Relaxed structures: Nb4CrSi3

Films of Nb4CrSi3 with (101) faces were cut to different thicknesses. Each has the bulk's composition, and bare surfaces. The in-plane lattice was held at the bulk's, and all atoms relaxed.

Nb4CrSi3 (I4/mcm), relaxed in PBEsol:
{"group": "I4/mcm", "cell": {"a": 9.844, "c": 4.884}, "sites": [["Cr", "4b", 0, 0.5, 0.25], ["Nb", "16k", 0.0818, 0.2203, 0], ["Si", "4a", 0, 0, 0.25], ["Si", "8h", 0.1534, 0.3466, 0.5]]}

Nb4CrSi3 (I4/mcm), relaxed in r2SCAN:
{"group": "I4/mcm", "cell": {"a": 9.905, "c": 4.904}, "sites": [["Cr", "4b", 0, 0.5, 0.25], ["Nb", "16k", 0.0819, 0.2196, 0], ["Si", "4a", 0, 0, 0.25], ["Si", "8h", 0.1528, 0.3472, 0.5]]}

The (101) surface of Nb4CrSi3 (I4/mcm), 4.4 Å film, relaxed in PBEsol:
16
Lattice="7.3764 0 0 -0.8085 7.332 0 0 0 16.6597" pbc="T T F"
Si 6.194 1.058 6.849
Nb 1.202 1.973 6.969
Si 4.508 4.686 7.042
Nb -0.632 6.132 7.08
Si 1.752 7.157 7.327
Cr 2.003 4.747 7.475
Nb 3.873 2.263 7.582
Nb 6.621 3.443 8.185
Nb 4.089 6.786 8.474
Nb 0.269 0.634 9.078
Cr 1.331 5.482 9.185
Si 1.582 3.072 9.333
Nb 3.966 4.097 9.579
Si 6.203 5.543 9.617
Nb 2.941 0.924 9.691
Si 5.325 1.839 9.811

The (101) surface of Nb4CrSi3 (I4/mcm), 4.4 Å film, relaxed in r2SCAN:
16
Lattice="7.4212 0.0016 0 -0.8119 7.3766 0 0 0 16.6597" pbc="T T F"
Si 6.249 1.068 6.841
Nb 1.2 1.987 6.945
Si 4.513 4.696 7.018
Nb -0.635 6.149 7.079
Si 1.748 7.208 7.346
Cr 2.003 4.789 7.459
Nb 3.894 2.273 7.582
Nb 6.653 3.473 8.206
Nb 4.124 6.821 8.454
Nb 0.274 0.642 9.078
Cr 1.353 5.503 9.201
Si 1.608 3.084 9.314
Nb 3.991 4.143 9.581
Si 6.265 5.598 9.642
Nb 2.968 0.928 9.715
Si 5.34 1.849 9.819

The (101) surface of Nb4CrSi3 (I4/mcm), 6.6 Å film, spin-polarized, relaxed in PBEsol (doubtful):
24
Lattice="7.3764 0 0 -0.8085 7.332 0 0 0 18.8473" pbc="T T F"
Nb 1.145 1.999 6.704
Si 6.108 1.074 6.992
Si 4.483 4.648 6.992
Nb -0.667 6.194 7.163
Cr 2.047 4.668 7.355
Nb 3.74 2.202 7.508
Si 1.655 7.202 7.61
Nb 6.679 3.503 7.979
Nb 4.001 6.724 8.556
Si 1.65 3.047 9.123
Nb 0.339 0.728 9.186
Si 5.352 1.807 9.424
Cr 1.284 5.5 9.424
Nb 4.02 4.038 9.662
Si 6.181 5.595 9.725
Nb 3.01 1.003 10.292
Nb 6.892 3.312 10.868
Si 2.934 6.056 11.237
Nb 5.922 0.248 11.339
Cr 0.373 6.168 11.493
Nb 2.187 3.637 11.685
Si 0.894 1.255 11.855
Si 4.54 2.478 11.855
Nb 5.195 4.978 12.144

The (101) surface of Nb4CrSi3 (I4/mcm), 6.6 Å film, spin-polarized, relaxed in r2SCAN (doubtful):
24
Lattice="7.4212 0.0016 0 -0.8119 7.3766 0 0 0 18.8473" pbc="T T F"
Nb 1.134 1.951 6.681
Si 6.143 1.092 7.001
Si 4.556 4.665 6.961
Cr 2.06 4.692 7.199
Nb 6.721 6.27 7.165
Nb 3.792 2.219 7.481
Si 1.672 7.272 7.597
Nb 6.712 3.519 7.976
Nb 4.046 6.773 8.544
Si 1.664 3.05 9.082
Nb 0.327 0.731 9.195
Si 5.382 1.816 9.424
Cr 1.287 5.528 9.424
Nb 4.045 4.049 9.652
Si 6.205 5.632 9.765
Nb 3.034 1.03 10.303
Nb 6.929 3.325 10.871
Si 2.979 6.101 11.25
Nb 5.957 0.28 11.367
Cr 0.371 6.205 11.648
Nb 2.241 3.634 11.682
Si 4.579 2.493 11.846
Si 0.884 1.306 11.886
Nb 5.17 4.985 12.166

The (101) surface of Nb4CrSi3 (I4/mcm), 8.8 Å film, relaxed in PBEsol:
32
Lattice="7.3764 0 0 -0.8085 7.332 0 0 0 21.035" pbc="T T F"
Nb 1.223 1.996 6.814
Si 6.198 1.102 6.961
Si 4.499 4.708 6.956
Nb -0.598 6.206 7.202
Nb 3.838 2.29 7.476
Cr 2.06 4.726 7.473
Si 1.757 7.21 7.515
Nb 6.672 3.563 8.008
Nb 4.102 6.744 8.533
Nb 0.355 0.757 9.228
Si 1.646 3.087 9.154
Cr 1.323 5.498 9.32
Si 5.401 1.832 9.408
Nb 4.051 4.116 9.627
Si 6.249 5.625 9.842
Nb 3.022 1.008 10.074
Nb 6.88 3.337 10.961
Si 2.844 6.053 11.193
Nb 5.851 0.229 11.408
Si 4.501 2.513 11.627
Cr 0.394 6.18 11.715
Nb 2.17 3.589 11.807
Si 0.879 1.258 11.881
Nb 4.992 4.933 12.502
Nb 3.23 0.783 13.027
Si -0.041 4.468 13.52
Nb 6.064 2.055 13.559
Cr -0.344 6.952 13.562
Nb 2.315 5.472 13.833
Si 3.703 3.244 14.074
Si 4.594 6.969 14.079
Nb 1.303 2.35 14.221

The (101) surface of Nb4CrSi3 (I4/mcm), 8.8 Å film, relaxed in r2SCAN:
32
Lattice="7.4212 0.0016 0 -0.8119 7.3766 0 0 0 21.035" pbc="T T F"
Nb 1.233 1.99 6.807
Si 4.532 4.731 6.934
Si 6.245 1.117 6.955
Nb -0.595 6.251 7.189
Nb 3.875 2.308 7.462
Cr 2.084 4.76 7.457
Si 1.776 7.245 7.482
Nb 6.71 3.593 8.003
Nb 4.129 6.783 8.513
Si 1.656 3.114 9.139
Nb 0.355 0.763 9.227
Cr 1.329 5.528 9.308
Si 5.436 1.844 9.406
Nb 4.074 4.138 9.618
Si 6.295 5.66 9.844
Nb 3.046 1.02 10.059
Nb 6.917 3.354 10.976
Si 2.856 6.091 11.191
Nb 5.888 0.236 11.417
Si 4.526 2.531 11.629
Cr 0.401 6.221 11.727
Nb 2.187 3.609 11.808
Si 0.886 1.259 11.896
Nb 5.022 4.967 12.522
Nb 3.253 0.781 13.032
Nb 6.088 2.067 13.573
Si -0.046 4.504 13.553
Cr -0.354 6.989 13.578
Nb 2.324 5.498 13.846
Si 3.717 3.257 14.08
Si 4.619 7.02 14.101
Nb 1.309 2.383 14.228

The (101) surface of Nb4CrSi3 (I4/mcm), 10.9 Å film, relaxed in PBEsol:
40
Lattice="7.3764 0 0 -0.8085 7.332 0 0 0 23.2227" pbc="T T F"
Nb 1.175 1.984 6.766
Si 6.148 1.068 6.981
Si 4.461 4.689 6.957
Nb -0.632 6.181 7.203
Cr 2.029 4.681 7.427
Nb 3.78 2.256 7.474
Si 1.705 7.191 7.554
Nb 6.65 3.534 7.983
Nb 4.04 6.713 8.558
Si 1.629 3.066 9.117
Nb 0.339 0.73 9.231
Si 5.369 1.788 9.395
Cr 1.282 5.486 9.361
Nb 4.02 4.07 9.611
Si 6.216 5.613 9.825
Nb 2.973 1.004 10.134
Nb 6.899 3.312 10.883
Si 2.849 6.042 11.204
Nb 5.837 0.24 11.452
Si 4.509 2.493 11.611
Cr 0.439 6.184 11.611
Nb 2.124 3.566 11.77
Si 0.842 1.232 12.019
Nb 5.061 4.958 12.339
Nb 3.197 0.802 13.088
Si 0.047 4.532 13.398
Nb 6.13 2.18 13.612
Si 3.714 3.271 13.828
Cr -0.347 6.945 13.862
Nb 2.405 5.486 13.992
Si 4.586 7.025 14.106
Nb 1.378 2.489 14.665
Nb 5.309 4.735 15.239
Si 2.109 0.221 15.669
Nb 4.353 1.743 15.749
Cr 6.956 0.267 15.796
Nb 0.554 5.119 16.019
Si 2.913 3.966 16.242
Si 6.697 2.686 16.265
Nb 3.56 6.455 16.456

The (101) surface of Nb4CrSi3 (I4/mcm), 10.9 Å film, relaxed in r2SCAN:
40
Lattice="7.4212 0.0016 0 -0.8119 7.3766 0 0 0 23.2227" pbc="T T F"
Nb 1.178 1.979 6.755
Si 4.483 4.714 6.933
Si 6.189 1.087 6.971
Nb -0.632 6.226 7.179
Cr 2.039 4.715 7.402
Nb 3.812 2.271 7.46
Si 1.718 7.229 7.521
Nb 6.683 3.568 7.975
Nb 4.061 6.754 8.534
Si 1.637 3.098 9.098
Nb 0.334 0.741 9.22
Si 5.401 1.801 9.388
Cr 1.287 5.521 9.355
Nb 4.045 4.095 9.603
Si 6.26 5.653 9.819
Nb 2.995 1.018 10.117
Nb 6.936 3.33 10.884
Si 2.857 6.083 11.2
Nb 5.867 0.245 11.451
Si 4.534 2.506 11.611
Cr 0.443 6.222 11.611
Nb 2.14 3.583 11.771
Si 0.852 1.23 12.023
Nb 5.09 4.983 12.339
Nb 3.224 0.813 13.106
Si 0.052 4.565 13.404
Nb 6.167 2.194 13.619
Si 3.738 3.29 13.835
Cr -0.347 6.984 13.868
Nb 2.428 5.515 14.003
Si 4.628 7.068 14.125
Nb 1.387 2.5 14.689
Nb 5.354 4.758 15.248
Si 2.116 0.223 15.702
Cr 7.003 0.268 15.821
Nb 4.38 1.762 15.763
Nb 0.565 5.154 16.044
Si 6.734 2.698 16.29
Si 2.942 3.995 16.252
Nb 3.566 6.489 16.468
